Relaxed structures: MgSnO3

In MgSnO3 at 2.5 GPa, every Sn atom was replaced by Ti or Ge. Each began in the structure of MgSnO3, and the atoms and the lattice relaxed at 2.5 GPa within its symmetry.

MgSnO3 (R-3), at 2.5 GPa, relaxed in PBE (CP2K):
{"group": "R-3", "cell": {"a": 5.36, "c": 14.219}, "sites": [["Mg", "6c", 0, 0, 0.3581], ["O", "18f", 0.0057, 0.3014, 0.7505], ["Sn", "6c", 0, 0, 0.1449]]}

MgTiO3 (R-3), at 2.5 GPa, relaxed in r2SCAN (VASP):
{"group": "R-3", "cell": {"a": 5.036, "c": 13.782}, "sites": [["Mg", "6c", 0, 0, 0.3545], ["O", "18f", 0.0188, 0.3144, 0.753], ["Ti", "6c", 0, 0, 0.1444]]}

MgTiO3 (R-3), at 2.5 GPa, relaxed in PBE (CP2K):
{"group": "R-3", "cell": {"a": 5.108, "c": 13.968}, "sites": [["Mg", "6c", 0, 0, 0.3569], ["O", "18f", 0.0177, 0.3743, 0.4201], ["Ti", "6c", 0, 0, 0.1435]]}
